Relaxed structures: RbOH

Biaxial strain was applied to RbOH in the (010) plane. Positive strain is tensile. The atoms and the rest of the lattice relaxed, so that the only stress is the imposed one.

RbOH (P21/m), unstable to distortion according to a learned potential, relaxed in PBEsol (GPAW) (doubtful):
{"group": "P2_1/m", "cell": {"a": 4.151, "b": 4.12, "c": 5.953, "beta": 104.44}, "sites": [["H", "2e", 0.4759, 0.25, 0.4228], ["O", "2e", 0.3252, 0.25, 0.268], ["Rb", "2e", 0.1744, 0.25, 0.7891]]}

RbOH (P21/m), -0.75% biaxial strain in the (010) plane, relaxed in PBEsol (GPAW) (doubtful):
{"group": "P2_1/m", "cell": {"a": 4.119, "b": 4.141, "c": 5.914, "beta": 104.48}, "sites": [["H", "2e", 0.4801, 0.75, 0.424], ["O", "2e", 0.3248, 0.75, 0.2695], ["Rb", "2e", 0.1744, 0.75, 0.7883]]}

RbOH (P21/m), +0.75% biaxial strain in the (010) plane, relaxed in PBEsol (GPAW) (doubtful):
{"group": "P2_1/m", "cell": {"a": 4.181, "b": 4.1, "c": 6.004, "beta": 104.48}, "sites": [["H", "2e", 0.4717, 0.25, 0.421], ["O", "2e", 0.3258, 0.25, 0.2661], ["Rb", "2e", 0.1747, 0.25, 0.7907]]}

RbOH (P21/m), +1.5% biaxial strain in the (010) plane, relaxed in PBEsol (GPAW) (doubtful):
{"group": "P2_1/m", "cell": {"a": 4.212, "b": 4.08, "c": 6.048, "beta": 104.48}, "sites": [["H", "2e", 0.4672, 0.25, 0.4194], ["O", "2e", 0.3271, 0.25, 0.2641], ["Rb", "2e", 0.1746, 0.25, 0.7921]]}

RbOH (P21/m), +1.5% biaxial strain in the (010) plane, other dimensions held, relaxed in PBEsol (GPAW) (doubtful):
{"group": "P2_1/m", "cell": {"a": 4.212, "b": 4.118, "c": 6.048, "beta": 104.48}, "sites": [["H", "2e", 0.4669, 0.25, 0.4179], ["O", "2e", 0.325, 0.25, 0.2632], ["Rb", "2e", 0.1746, 0.25, 0.7916]]}
